Relaxed structures: TaNb2N3

In TaNb2N3, one N atom in 24 (site 4 of 4) was replaced by C, O or P. All runs used one cell of 48 atoms, in which the atoms and the lattice relaxed.

TaNb2N3 (P-3m1), relaxed in r2SCAN:
{"group": "P-3m1", "cell": {"a": 2.963, "c": 16.789}, "sites": [["N", "1a", 0, 0, 0], ["N", "1b", 0, 0, 0.5], ["N", "2c", 0, 0, 0.166], ["N", "2c", 0, 0, 0.3334], ["Nb", "2d", "1/3", "2/3", 0.2505], ["Nb", "2d", "1/3", "2/3", 0.5832], ["Ta", "2d", "1/3", "2/3", 0.9163]]}

TaNb2N3 (P-3m1), relaxed in PBEsol:
{"group": "P-3m1", "cell": {"a": 2.954, "c": 16.571}, "sites": [["N", "1a", 0, 0, 0], ["N", "1b", 0, 0, 0.5], ["N", "2c", 0, 0, 0.1663], ["N", "2c", 0, 0, 0.3336], ["Nb", "2d", "1/3", "2/3", 0.2507], ["Nb", "2d", "1/3", "2/3", 0.5831], ["Ta", "2d", "1/3", "2/3", 0.9162]]}

TaNb2N3 (P-3m1), relaxed in HSE06:
{"group": "P-3m1", "cell": {"a": 2.947, "c": 16.692}, "sites": [["N", "1a", 0, 0, 0], ["N", "1b", 0, 0, 0.5], ["N", "2c", 0, 0, 0.1668], ["N", "2c", 0, 0, 0.3336], ["Nb", "2d", "1/3", "2/3", 0.2508], ["Nb", "2d", "1/3", "2/3", 0.5831], ["Ta", "2d", "1/3", "2/3", 0.9161]]}

TaNb2N3 (P-3m1), relaxed in HSEsol:
{"group": "P-3m1", "cell": {"a": 2.933, "c": 16.585}, "sites": [["N", "1a", 0, 0, 0], ["N", "1b", 0, 0, 0.5], ["N", "2c", 0, 0, 0.1668], ["N", "2c", 0, 0, 0.3336], ["Nb", "2d", "1/3", "2/3", 0.2508], ["Nb", "2d", "1/3", "2/3", 0.5831], ["Ta", "2d", "1/3", "2/3", 0.9161]]}

C substituting for N (site 4 of 4) in TaNb2N3 (P-3m1), 1 in 24, relaxed in r2SCAN:
{"group": "P3m1", "cell": {"a": 5.936, "c": 16.753}, "sites": [["C", "1a", 0, 0, 0.3334], ["N", "1a", 0, 0, 0], ["N", "1a", 0, 0, 0.1658], ["N", "1a", 0, 0, 0.5003], ["N", "1a", 0, 0, 0.6666], ["N", "1a", 0, 0, 0.834], ["N", "3d", 0, 0.5, 0.834], ["N", "3d", 0.0002, 0.5001, 0.6664], ["N", "3d", 0.0012, 0.5006, 0.1658], ["N", "3d", 0.5, 0.0001, 0.3334], ["N", "3d", 0.5001, 0.0002, 0.0002], ["N", "3d", 0.5006, 0.0013, 0.5002], ["Nb", "1b", "1/3", "2/3", 0.2505], ["Nb", "1b", "1/3", "2/3", 0.5826], ["Nb", "1c", "2/3", "1/3", 0.4168], ["Nb", "1c", "2/3", "1/3", 0.7494], ["Nb", "3d", 0.1663, 0.3326, 0.416], ["Nb", "3d", 0.1667, 0.3334, 0.7494], ["Nb", "3d", 0.3325, 0.1662, 0.2513], ["Nb", "3d", 0.3336, 0.1668, 0.5829], ["Ta", "1b", "1/3", "2/3", 0.9165], ["Ta", "1c", "2/3", "1/3", 0.0843], ["Ta", "3d", 0.1668, 0.3336, 0.084], ["Ta", "3d", 0.3334, 0.1667, 0.9164]]}

C substituting for N (site 4 of 4) in TaNb2N3 (P-3m1), 1 in 24, relaxed in PBEsol:
{"group": "P3m1", "cell": {"a": 5.918, "c": 16.539}, "sites": [["C", "1a", 0, 0, 0.3336], ["N", "1a", 0, 0, 0.166], ["N", "1a", 0, 0, 0.5004], ["N", "1a", 0, 0, 0.6664], ["N", "1a", 0, 0, 0.8337], ["N", "1a", 0, 0, 0], ["N", "3d", 0, 0.5, 0.8337], ["N", "3d", 0.0002, 0.5001, 0.6663], ["N", "3d", 0.0012, 0.5006, 0.1661], ["N", "3d", 0.5, 0, 0.3336], ["N", "3d", 0.5001, 0.0002, 0.0001], ["N", "3d", 0.5006, 0.0013, 0.5003], ["Nb", "1b", "1/3", "2/3", 0.2508], ["Nb", "1b", "1/3", "2/3", 0.5826], ["Nb", "1c", "2/3", "1/3", 0.4168], ["Nb", "1c", "2/3", "1/3", 0.7492], ["Nb", "3d", 0.1664, 0.3328, 0.4162], ["Nb", "3d", 0.1667, 0.3334, 0.7492], ["Nb", "3d", 0.3328, 0.1664, 0.2514], ["Nb", "3d", 0.3335, 0.1668, 0.5829], ["Ta", "1b", "1/3", "2/3", 0.9163], ["Ta", "1c", "2/3", "1/3", 0.0843], ["Ta", "3d", 0.1668, 0.3336, 0.084], ["Ta", "3d", 0.3334, 0.1667, 0.9162]]}

C substituting for N (site 4 of 4) in TaNb2N3 (P-3m1), 1 in 24, relaxed in HSE06:
{"group": "P3m1", "cell": {"a": 5.906, "c": 16.649}, "sites": [["C", "1a", 0, 0, 0.3336], ["N", "1a", 0, 0, 0.0001], ["N", "1a", 0, 0, 0.1665], ["N", "1a", 0, 0, 0.5002], ["N", "1a", 0, 0, 0.6663], ["N", "1a", 0, 0, 0.8332], ["N", "3d", 0.0002, 0.5001, 0.6661], ["N", "3d", 0.0013, 0.5006, 0.1666], ["N", "3d", 0.5, 0, 0.8332], ["N", "3d", 0.5, 0.0001, 0.3336], ["N", "3d", 0.5001, 0.0002, 0.0002], ["N", "3d", 0.5007, 0.0013, 0.5002], ["Nb", "1b", "1/3", "2/3", 0.2508], ["Nb", "1b", "1/3", "2/3", 0.5824], ["Nb", "1c", "2/3", "1/3", 0.4169], ["Nb", "1c", "2/3", "1/3", 0.749], ["Nb", "3d", 0.1663, 0.3326, 0.416], ["Nb", "3d", 0.1667, 0.3334, 0.7491], ["Nb", "3d", 0.3326, 0.1663, 0.2516], ["Nb", "3d", 0.3336, 0.1668, 0.5827], ["Ta", "1b", "1/3", "2/3", 0.9163], ["Ta", "1c", "2/3", "1/3", 0.0846], ["Ta", "3d", 0.1668, 0.3336, 0.0842], ["Ta", "3d", 0.3334, 0.1667, 0.9163]]}

O substituting for N (site 4 of 4) in TaNb2N3 (P-3m1), 1 in 24, relaxed in r2SCAN:
{"group": "P3m1", "cell": {"a": 5.922, "c": 16.84}, "sites": [["N", "1a", 0, 0, 0.166], ["N", "1a", 0, 0, 0.4999], ["N", "1a", 0, 0, 0.6668], ["N", "1a", 0, 0, 0.834], ["N", "1a", 0, 0, 0.9998], ["N", "3d", 0.0001, 0.5, 0.5002], ["N", "3d", 0.0001, 0.5001, 0.9998], ["N", "3d", 0.5, 0, 0.3335], ["N", "3d", 0.5, 0, 0.834], ["N", "3d", 0.5, 0, 0.1657], ["N", "3d", 0.5001, 0.0001, 0.6668], ["Nb", "1b", "1/3", "2/3", 0.2506], ["Nb", "1b", "1/3", "2/3", 0.5839], ["Nb", "1c", "2/3", "1/3", 0.4167], ["Nb", "1c", "2/3", "1/3", 0.7498], ["Nb", "3d", 0.1667, 0.3333, 0.7497], ["Nb", "3d", 0.1686, 0.3371, 0.4184], ["Nb", "3d", 0.3331, 0.1666, 0.5838], ["Nb", "3d", 0.3372, 0.1686, 0.2489], ["O", "1a", 0, 0, 0.3336], ["Ta", "1b", "1/3", "2/3", 0.9161], ["Ta", "1c", "2/3", "1/3", 0.083], ["Ta", "3d", 0.1666, 0.3332, 0.0831], ["Ta", "3d", 0.3334, 0.1667, 0.9161]]}

O substituting for N (site 4 of 4) in TaNb2N3 (P-3m1), 1 in 24, relaxed in PBEsol:
{"group": "P3m1", "cell": {"a": 5.904, "c": 16.621}, "sites": [["N", "1a", 0, 0, 0.1665], ["N", "1a", 0, 0, 0.4999], ["N", "1a", 0, 0, 0.6667], ["N", "1a", 0, 0, 0.8336], ["N", "1a", 0, 0, 0.9997], ["N", "3d", 0, 0.5, 0.8336], ["N", "3d", 0, 0.5, 0.3336], ["N", "3d", 0.0001, 0.5001, 0.9997], ["N", "3d", 0.0002, 0.5001, 0.166], ["N", "3d", 0.5, 0.0001, 0.6667], ["N", "3d", 0.5001, 0.0001, 0.5003], ["Nb", "1b", "1/3", "2/3", 0.2507], ["Nb", "1b", "1/3", "2/3", 0.5838], ["Nb", "1c", "2/3", "1/3", 0.4168], ["Nb", "1c", "2/3", "1/3", 0.7496], ["Nb", "3d", 0.1667, 0.3334, 0.7495], ["Nb", "3d", 0.1686, 0.3371, 0.4184], ["Nb", "3d", 0.3332, 0.1666, 0.5838], ["Nb", "3d", 0.3373, 0.1687, 0.2491], ["O", "1a", 0, 0, 0.3337], ["Ta", "1b", "1/3", "2/3", 0.9159], ["Ta", "1c", "2/3", "1/3", 0.0832], ["Ta", "3d", 0.1666, 0.3332, 0.0832], ["Ta", "3d", 0.3334, 0.1667, 0.916]]}

O substituting for N (site 4 of 4) in TaNb2N3 (P-3m1), 1 in 24, relaxed in HSE06:
{"group": "P3m1", "cell": {"a": 5.892, "c": 16.737}, "sites": [["N", "1a", 0, 0, 0.167], ["N", "1a", 0, 0, 0.4997], ["N", "1a", 0, 0, 0.6664], ["N", "1a", 0, 0, 0.8332], ["N", "1a", 0, 0, 0], ["N", "3d", 0.0001, 0.5, 0.3336], ["N", "3d", 0.0001, 0.5, 0.5001], ["N", "3d", 0.0001, 0.5001, 0.9999], ["N", "3d", 0.5, 0.0001, 0.1667], ["N", "3d", 0.5, 0.0001, 0.8332], ["N", "3d", 0.5001, 0.0002, 0.6665], ["Nb", "1b", "1/3", "2/3", 0.251], ["Nb", "1b", "1/3", "2/3", 0.5836], ["Nb", "1c", "2/3", "1/3", 0.4168], ["Nb", "1c", "2/3", "1/3", 0.7493], ["Nb", "3d", 0.1667, 0.3333, 0.7493], ["Nb", "3d", 0.1686, 0.3371, 0.4184], ["Nb", "3d", 0.3332, 0.1666, 0.5835], ["Nb", "3d", 0.3372, 0.1686, 0.2494], ["O", "1a", 0, 0, 0.3337], ["Ta", "1b", "1/3", "2/3", 0.9159], ["Ta", "1c", "2/3", "1/3", 0.0834], ["Ta", "3d", 0.1666, 0.3332, 0.0834], ["Ta", "3d", 0.3333, 0.1667, 0.916]]}

P substituting for N (site 4 of 4) in TaNb2N3 (P-3m1), 1 in 24, relaxed in r2SCAN:
{"group": "P3m1", "cell": {"a": 5.966, "c": 16.904}, "sites": [["N", "1a", 0, 0, 0.161], ["N", "1a", 0, 0, 0.505], ["N", "1a", 0, 0, 0.6686], ["N", "1a", 0, 0, 0.834], ["N", "1a", 0, 0, 0.9981], ["N", "3d", 0, 0.5, 0.834], ["N", "3d", 0.0002, 0.5001, 0.6683], ["N", "3d", 0.0049, 0.5025, 0.1624], ["N", "3d", 0.5, 0.0001, 0.3334], ["N", "3d", 0.5001, 0.0002, 0.9982], ["N", "3d", 0.5025, 0.0049, 0.5035], ["Nb", "1b", "1/3", "2/3", 0.2503], ["Nb", "1b", "1/3", "2/3", 0.5856], ["Nb", "1c", "2/3", "1/3", 0.417], ["Nb", "1c", "2/3", "1/3", 0.7503], ["Nb", "3d", 0.1667, 0.3334, 0.7504], ["Nb", "3d", 0.173, 0.3459, 0.4223], ["Nb", "3d", 0.3332, 0.1666, 0.5857], ["Nb", "3d", 0.3461, 0.1731, 0.2451], ["P", "1a", 0, 0, 0.3335], ["Ta", "1b", "1/3", "2/3", 0.9155], ["Ta", "1c", "2/3", "1/3", 0.0812], ["Ta", "3d", 0.1666, 0.3332, 0.0811], ["Ta", "3d", 0.3335, 0.1667, 0.9154]]}

P substituting for N (site 4 of 4) in TaNb2N3 (P-3m1), 1 in 24, relaxed in PBEsol:
{"group": "P3m1", "cell": {"a": 5.948, "c": 16.687}, "sites": [["N", "1a", 0, 0, 0.1615], ["N", "1a", 0, 0, 0.5048], ["N", "1a", 0, 0, 0.6684], ["N", "1a", 0, 0, 0.8337], ["N", "1a", 0, 0, 0.998], ["N", "3d", 0, 0.5, 0.8337], ["N", "3d", 0.0003, 0.5002, 0.6681], ["N", "3d", 0.006, 0.503, 0.1627], ["N", "3d", 0.5001, 0.0001, 0.3336], ["N", "3d", 0.5002, 0.0004, 0.9982], ["N", "3d", 0.503, 0.006, 0.5036], ["Nb", "1b", "1/3", "2/3", 0.2507], ["Nb", "1b", "1/3", "2/3", 0.5855], ["Nb", "1c", "2/3", "1/3", 0.417], ["Nb", "1c", "2/3", "1/3", 0.7502], ["Nb", "3d", 0.1667, 0.3334, 0.7502], ["Nb", "3d", 0.1733, 0.3466, 0.4226], ["Nb", "3d", 0.3331, 0.1666, 0.5858], ["Nb", "3d", 0.3469, 0.1734, 0.245], ["P", "1a", 0, 0, 0.3337], ["Ta", "1b", "1/3", "2/3", 0.9153], ["Ta", "1c", "2/3", "1/3", 0.0815], ["Ta", "3d", 0.1666, 0.3332, 0.0811], ["Ta", "3d", 0.3335, 0.1667, 0.9152]]}

P substituting for N (site 4 of 4) in TaNb2N3 (P-3m1), 1 in 24, relaxed in HSE06:
{"group": "P3m1", "cell": {"a": 5.934, "c": 16.81}, "sites": [["N", "1a", 0, 0, 0.1619], ["N", "1a", 0, 0, 0.5049], ["N", "1a", 0, 0, 0.6684], ["N", "1a", 0, 0, 0.8332], ["N", "1a", 0, 0, 0.998], ["N", "3d", 0, 0.5, 0.8332], ["N", "3d", 0.0002, 0.5001, 0.6681], ["N", "3d", 0.0051, 0.5025, 0.1633], ["N", "3d", 0.5, 0.0001, 0.3336], ["N", "3d", 0.5001, 0.0002, 0.9982], ["N", "3d", 0.5025, 0.0051, 0.5035], ["Nb", "1b", "1/3", "2/3", 0.2507], ["Nb", "1b", "1/3", "2/3", 0.5855], ["Nb", "1c", "2/3", "1/3", 0.4171], ["Nb", "1c", "2/3", "1/3", 0.75], ["Nb", "3d", 0.1667, 0.3334, 0.7501], ["Nb", "3d", 0.173, 0.3459, 0.4225], ["Nb", "3d", 0.3332, 0.1666, 0.5856], ["Nb", "3d", 0.346, 0.173, 0.2453], ["P", "1a", 0, 0, 0.3338], ["Ta", "1b", "1/3", "2/3", 0.9153], ["Ta", "1c", "2/3", "1/3", 0.0815], ["Ta", "3d", 0.1666, 0.3332, 0.0813], ["Ta", "3d", 0.3335, 0.1667, 0.9153]]}

P substituting for N (site 4 of 4) in TaNb2N3 (P-3m1), 1 in 24, relaxed in HSEsol:
{"group": "P3m1", "cell": {"a": 5.905, "c": 16.699}, "sites": [["N", "1a", 0, 0, 0.1619], ["N", "1a", 0, 0, 0.5048], ["N", "1a", 0, 0, 0.6684], ["N", "1a", 0, 0, 0.8333], ["N", "1a", 0, 0, 0.998], ["N", "3d", 0, 0.5, 0.8333], ["N", "3d", 0.0003, 0.5001, 0.6682], ["N", "3d", 0.0053, 0.5026, 0.1632], ["N", "3d", 0.5, 0.0001, 0.3335], ["N", "3d", 0.5001, 0.0002, 0.9982], ["N", "3d", 0.5026, 0.0052, 0.5035], ["Nb", "1b", "1/3", "2/3", 0.2506], ["Nb", "1b", "1/3", "2/3", 0.5855], ["Nb", "1c", "2/3", "1/3", 0.4171], ["Nb", "1c", "2/3", "1/3", 0.7501], ["Nb", "3d", 0.1667, 0.3334, 0.7501], ["Nb", "3d", 0.173, 0.346, 0.4225], ["Nb", "3d", 0.3332, 0.1666, 0.5857], ["Nb", "3d", 0.3461, 0.173, 0.2452], ["P", "1a", 0, 0, 0.3337], ["Ta", "1b", "1/3", "2/3", 0.9153], ["Ta", "1c", "2/3", "1/3", 0.0814], ["Ta", "3d", 0.1666, 0.3332, 0.0813], ["Ta", "3d", 0.3335, 0.1667, 0.9153]]}
